Trigonal HfGeSn3S5Se5 from first principles

This crystal was modelled from Zr2Sn3S5Se5 (P3m1; itself made from SnSe2 by substitution) by replacing 50% of the Zr by Hf in an ordered pattern, then replacing Zr by Ge.

We optimised the atoms and lattice with plane-wave PBE+D3(BJ) in GPAW, keeping the symmetry. We then ran the hybrid HSE06 (VASP) and r2SCAN+rVV10 (VASP) on the result. For comparison we relaxed it with the machine-learned potential PET-OMat-S+D3(BJ).

Computing times, on virtual CPUs of a shared server
Method | k-points | One run
PBE+D3(BJ) (GPAW) | 8×8×1 | 1.7 min on 4 CPUs
r2SCAN+rVV10 (VASP) | 8×8×1 | not given
HSE06 (VASP) | 4×4×1 | not given
PET-OMat-S+D3(BJ) | n/a | under 1 s on 1 CPU
One run is the wall time to compute the 15-atom cell from scratch, at fixed geometry with those k-points, plus any analysis of its bands, orbitals and charges, which differs between methods.

The formation energy's elemental references include the S8 molecule.

The crystal is trigonal (P3m1). Its primitive cell in extended XYZ format, in Å:
15
Lattice="3.6872 0 0 -1.8436 3.1932 0 0 0 29.3303" pbc="T T T"
S 1.844 1.064 4.438
S 0 2.129 1.598
S 1.844 1.064 10.331
S 0 2.129 12.971
S 0 2.129 25.074
Se 0 2.129 7.547
Se 1.844 1.064 15.733
Se 1.844 1.064 21.963
Se 0 2.129 19.012
Se 1.844 1.064 27.909
Hf 0 0 0.204
Ge 0 0 11.651
Sn 0 0 5.913
Sn 0 0 17.371
Sn 0 0 23.598

Hf has 3 S at 2.55 and 3 Se at 2.68 Å; Ge has 6 S at 2.50 Å.

Property | Method and value
Band gap (eV) | PBE+D3(BJ) gives 0.13, HSE06 gives 0.75, r2SCAN+rVV10 gives 0.34
Formation energy (eV/atom) | PBE+D3(BJ) gives −0.603, PET-OMat-S+D3(BJ) gives −0.600
Volume per atom (Å³) | PBE+D3(BJ) gives 23.02, PET-OMat-S+D3(BJ) gives 23.21
Bulk modulus (GPa) | PET-OMat-S+D3(BJ) gives 36

At 0 K, PET-OMat-S+D3(BJ) finds no imaginary vibration in a supercell of 60 atoms.